Hf2TiCr3C2 (P3m1)

The starting structure is that of TiCr3Al2C2 (P3m1), with Al replaced by Hf.

Method
Structure relaxed by PBEsol in the program VASP. Also run on that structure: LDA (GPAW). Relaxed separately: the machine-learned potential PET-OMat-S.

Computing times, on virtual CPUs of a shared Intel Xeon server
Method | k-points | One run
PBEsol (VASP) | 14×14×3 | not given
LDA (GPAW) | 14×14×3 | 18 min on 4 CPUs
PET-OMat-S | n/a | under 1 s on 1 CPU
One run is the wall time to compute the 8-atom cell from scratch, at fixed geometry with those k-points, plus any analysis of its bands, orbitals and charges, which differs between methods.

A machine-learned potential finds that this structure, once disturbed, distorts and gains at least 35 meV per atom. The formation energy's elemental references include diamond-cubic C. The spins were started parallel, and another order may lie lower. A review of the runs doubts the spin moment per atom from LDA (GPAW), as the smearing may have much effect on the result.

Structure
{"space_group": "P3m1 (No. 156)", "abc_angstrom": [2.921, 2.921, 14.02], "angles": [90, 90, 120], "sites": [["C", "1c", 0.6667, 0.3333, 0.4877], ["C", "1c", 0.6667, 0.3333, 0.0045], ["Ti", "1b", 0.3333, 0.6667, 0.576], ["Cr", "1a", 0, 0, 0.4158], ["Cr", "1a", 0, 0, 0.0767], ["Cr", "1b", 0.3333, 0.6667, 0.9326], ["Hf", "1b", 0.3333, 0.6667, 0.246], ["Hf", "1a", 0, 0, 0.7605]]}

Properties
Property | PBEsol | PET-OMat-S | LDA
Formation energy (eV/atom) | −0.103 | −0.095 | n/a
Spin moment per atom (μB) | 0.18 | n/a | 0.00
Volume per atom (Å³) | 12.95 | 13.43 | n/a
Bulk modulus (GPa) | n/a | 148 | n/a

It has no band gap in PBEsol. r2SCAN in the program GPAW has no result, as it didn't converge within the allowed steps. OFR2 in the program VASP has no result, as it failed a test of convergence.

Stability
At 0 K, PET-OMat-S finds no imaginary vibration in a supercell of 32 atoms.